Relaxed structures: Ga2AsBi

Films of Ga2AsBi with (11-20) faces were cut to different thicknesses. Each has the bulk's composition, and bare surfaces. Indices refer to the conventional cell of the ordered crystal (R3m). The in-plane lattice was held at the bulk's, and all atoms relaxed.

Ga2AsBi (R3m), relaxed in LDA:
{"group": "R3m", "cell": {"a": 4.189, "c": 20.701}, "sites": [["As", "3a", 0, 0, 0.8749], ["Bi", "3a", 0, 0, 0.3761], ["Ga", "3a", 0, 0, 0.507], ["Ga", "3a", 0, 0, 0.9921]]}

The (11-20) surface of Ga2AsBi (R3m), 4.2 Å film, relaxed in LDA:
8
Lattice="7.312 0 0 -2.4002 6.8476 0 0 0 15.0946" pbc="T T F"
Bi 5.913 0.988 6.026
As 1.038 4.416 6.453
Ga 1.385 6.681 7.25
Ga -0.94 3.322 7.298
Ga 2.585 3.257 7.845
Ga -2.14 6.746 7.797
As 2.238 0.992 8.642
Bi 4.713 4.412 9.069

The (11-20) surface of Ga2AsBi (R3m), 6.3 Å film, relaxed in LDA:
12
Lattice="7.312 0 0 -2.4002 6.8476 0 0 0 17.1893" pbc="T T F"
Bi 6.141 0.766 6.108
As 1.254 4.302 6.411
Ga -0.911 3.33 6.864
Ga 1.36 6.666 7.014
Ga 7.177 0.307 8.595
As 2.264 0.993 8.595
Ga 2.084 3.522 8.595
Bi 4.686 4.422 8.595
Ga 1.36 6.666 10.175
Ga -0.911 3.33 10.326
As 1.254 4.302 10.779
Bi 6.141 0.766 11.082

The (11-20) surface of Ga2AsBi (R3m), 8.4 Å film, relaxed in LDA:
16
Lattice="7.312 0 0 -2.4002 6.8476 0 0 0 19.2839" pbc="T T F"
Bi 6.097 0.803 5.949
As 1.265 4.293 6.519
Ga -0.877 3.259 6.976
Ga 1.438 6.663 7.103
Ga -0.012 0.182 8.304
As 2.303 0.946 8.62
Ga 2.204 3.448 8.612
Bi 4.774 4.372 8.731
Bi 5.974 0.948 10.553
Ga 3.404 0.024 10.671
As 1.103 4.37 10.664
Ga -1.212 3.606 10.98
Ga 2.638 3.24 12.181
Ga -2.078 6.683 12.308
As 2.465 0.87 12.765
Bi 4.897 4.226 13.335

The (11-20) surface of Ga2AsBi (R3m), 10.5 Å film, relaxed in LDA:
20
Lattice="7.312 0 0 -2.4002 6.8476 0 0 0 21.3786" pbc="T T F"
Bi 6.148 0.734 6.024
As 1.314 4.291 6.526
Ga -0.83 3.246 6.865
Ga 1.447 6.653 7.142
Ga -0.013 0.165 8.423
Bi 4.776 4.346 8.541
Ga 2.22 3.454 8.642
As 2.308 0.95 8.667
Ga 3.421 0.008 10.689
Bi 6.016 0.896 10.689
Ga -1.151 3.562 10.689
As 1.153 4.343 10.689
As 2.308 0.95 12.712
Ga 2.22 3.454 12.737
Bi 4.776 4.346 12.837
Ga -0.013 0.165 12.955
Ga 1.447 6.653 14.236
Ga -0.83 3.246 14.514
As 1.314 4.291 14.853
Bi 6.148 0.734 15.354
